Cubic NaSnS2 from first principles

This crystal was derived from NaSnS2 (R-3m) by rearranging the Na and Sn atoms into a pattern of space group Fd-3m.

Method
We optimised the atoms and lattice with plane-wave PBEsol in VASP, keeping the symmetry. For comparison we relaxed it with the machine-learned potential SevenNet-l3i5.

Computing times, on virtual CPUs of a shared server
Method | k-points | One run
PBEsol (VASP) | 5×5×5 | 2.1 min on 2 CPUs
SevenNet-l3i5 | n/a | 1.2 s on 1 CPU
One run is the wall time to compute the 16-atom cell from scratch, at fixed geometry with those k-points, plus any analysis of its bands, orbitals and charges, which differs between methods.

A machine-learned potential finds that this structure, once disturbed, distorts and gains at least 22 meV per atom. The density of states is a broadened average over interpolated bands, and can be 20% or more from the value at the Fermi level itself. The formation energy's elemental references include the S8 molecule.

Structure
The crystal is cubic, Fd-3m (No. 227, origin choice 1), with a = 11.116 Å. Its sites are Na 16c (0.1250, 0.1250, 0.1250); Sn 16d (0.1250, 0.1250, 0.6250); S 32e (0.1199, 0.1199, 0.3801).

Stability
At 0 K, SevenNet-l3i5 finds it unstable, with imaginary vibration at the zone centre (down to 110i cm⁻¹). In PBEsol another ordering, of space group Imma, lies 21 meV/atom lower.

Properties
Property | PBEsol | SevenNet-l3i5
Formation energy (eV/atom) | −0.721 | −0.684
Volume per atom (Å³) | 21.46 | 22.57
Density of states within 0.4 eV of E_F (states/eV per atom) | 0.48 | n/a

It has no band gap in PBEsol, and the states at the Fermi level are mainly S p and Sn s.